In2SnI4 (C2/m)

The starting structure is a calculated one from the Alexandria database (agm003447076).

Method
VASP relaxed the cell in PBEsol, with PBE PAW potentials (In_d, Sn_d, I), a 450 eV cutoff, Gaussian smearing of 0.02 eV. That geometry also served for the hybrid HSE06 (VASP). A copy was also relaxed with the machine-learned potential PET-OMat-S.

Computing times, on virtual CPUs of a shared Intel Xeon server
Method | k-points | One run
PBEsol (VASP) | 6×6×3 | 3 min on 1 CPU
HSE06 (VASP) | 3×3×2 | 2.4 min on 8 CPUs
DD-RSH-CAM (VASP) | 3×3×2 | 2.7 min on 8 CPUs
PET-OMat-S | n/a | under 1 s on 1 CPU
One run is the wall time to compute the 7-atom cell from scratch, at fixed geometry with those k-points, plus any analysis of its bands, orbitals and charges, which differs between methods. One run of DD-RSH-CAM (VASP) leaves out the run for its permittivity.

Spin-orbit coupling is left out of the properties listed below, though the crystal holds I. The formation energy's elemental references include the I2 molecule.

Structure
data_In2SnI4
_symmetry_space_group_name_H-M 'C2/m'
_symmetry_Int_Tables_number 12
_cell_length_a 16.845
_cell_length_b 4.49
_cell_length_c 9.06
_cell_angle_alpha 90
_cell_angle_beta 118.96
_cell_angle_gamma 90
loop_
_atom_site_label
_atom_site_fract_x
_atom_site_fract_y
_atom_site_fract_z
In1 0.282 0 0.3028
Sn1 0 0 0
I1 0.116 0 0.3951
I2 0.368 0 0.0025

In has 6 I at 3.28 to 3.65 Å; Sn has 6 I at 3.14 to 3.17 Å.

Stability
At 0 K, PBEsol finds almost no stiffness against one strain.

Properties
Band gap (eV): PBEsol gives 1.29, HSE06 gives 1.89
Formation energy (eV/atom): PBEsol gives −0.589, PET-OMat-S gives −0.607
Volume per atom (Å³): PBEsol gives 42.82, PET-OMat-S gives 46.95
Bulk modulus (GPa): PET-OMat-S gives 9
Harmonic-mean hole mass (m_e): PBEsol gives 0.62
Highest TO phonon at Γ (cm⁻¹): PBEsol gives 114, PET-OMat-S gives 105

In PBEsol the gap is indirect; the valence edge is mainly I p and In s. PBEsol in the program Quantum ESPRESSO has no result, as its relaxation didn't settle in 14 steps. Local-orbital WC in the program SIESTA has no result, as its relaxation didn't settle in 14 steps.